Relaxed structures: ZnS

In ZnS, one S atom in 18 was replaced by As, Se or Bi. All runs used one cell of 36 atoms, in which the atoms and the lattice relaxed.

As substituting for S in ZnS (P3m1), 1 in 18, spin-polarized, relaxed in PBE (VASP):
{"group": "R3m", "cell": {"a": 11.544, "c": 19.069}, "sites": [["As", "3a", 0, 0, 0.012], ["S", "3a", 0, 0, 0.3473], ["S", "3a", 0, 0, 0.6793], ["S", "9b", 0.2213, 0.4425, 0.8494], ["S", "9b", 0.2216, 0.4431, 0.5112], ["S", "9b", 0.222, 0.4441, 0.1802], ["S", "18c", 0.0003, 0.3335, 0.3468], ["Zn", "3a", 0, 0, 0.2225], ["Zn", "3a", 0, 0, 0.5548], ["Zn", "3a", 0, 0, 0.8866], ["Zn", "9b", 0.2203, 0.4406, 0.7258], ["Zn", "9b", 0.2221, 0.4442, 0.388], ["Zn", "9b", 0.2221, 0.4443, 0.0558], ["Zn", "18c", 0.0021, 0.3336, 0.5559]]}

Se substituting for S in ZnS (P3m1), 1 in 18, relaxed in PBE (VASP):
{"group": "R3m", "cell": {"a": 11.571, "c": 18.979}, "sites": [["S", "3a", 0, 0, 0.347], ["S", "3a", 0, 0, 0.6803], ["S", "9b", 0.2216, 0.4432, 0.8484], ["S", "9b", 0.2216, 0.4432, 0.5127], ["S", "9b", 0.2222, 0.4444, 0.1805], ["S", "18c", 0.0002, 0.3345, 0.0138], ["Se", "3a", 0, 0, 0.0139], ["Zn", "3a", 0, 0, 0.2219], ["Zn", "3a", 0, 0, 0.5554], ["Zn", "3a", 0, 0, 0.8845], ["Zn", "9b", 0.2183, 0.4366, 0.7243], ["Zn", "9b", 0.222, 0.111, 0.3891], ["Zn", "9b", 0.222, 0.444, 0.3882], ["Zn", "18c", 0.0001, 0.3342, 0.2225]]}

Bi substituting for S in ZnS (P3m1), 1 in 18, spin-polarized, relaxed in PBE (VASP):
{"group": "R3m", "cell": {"a": 11.615, "c": 19.206}, "sites": [["Bi", "3a", 0, 0, 0.011], ["S", "3a", 0, 0, 0.3474], ["S", "3a", 0, 0, 0.6789], ["S", "9b", 0.22, 0.44, 0.5085], ["S", "9b", 0.2201, 0.4402, 0.8524], ["S", "9b", 0.222, 0.444, 0.1803], ["S", "18c", 0.0002, 0.3349, 0.0134], ["Zn", "3a", 0, 0, 0.2224], ["Zn", "3a", 0, 0, 0.5546], ["Zn", "3a", 0, 0, 0.8755], ["Zn", "9b", 0.2117, 0.4234, 0.7306], ["Zn", "9b", 0.2214, 0.4427, 0.3858], ["Zn", "9b", 0.2218, 0.1109, 0.3896], ["Zn", "18c", 0.0036, 0.3334, 0.5563]]}
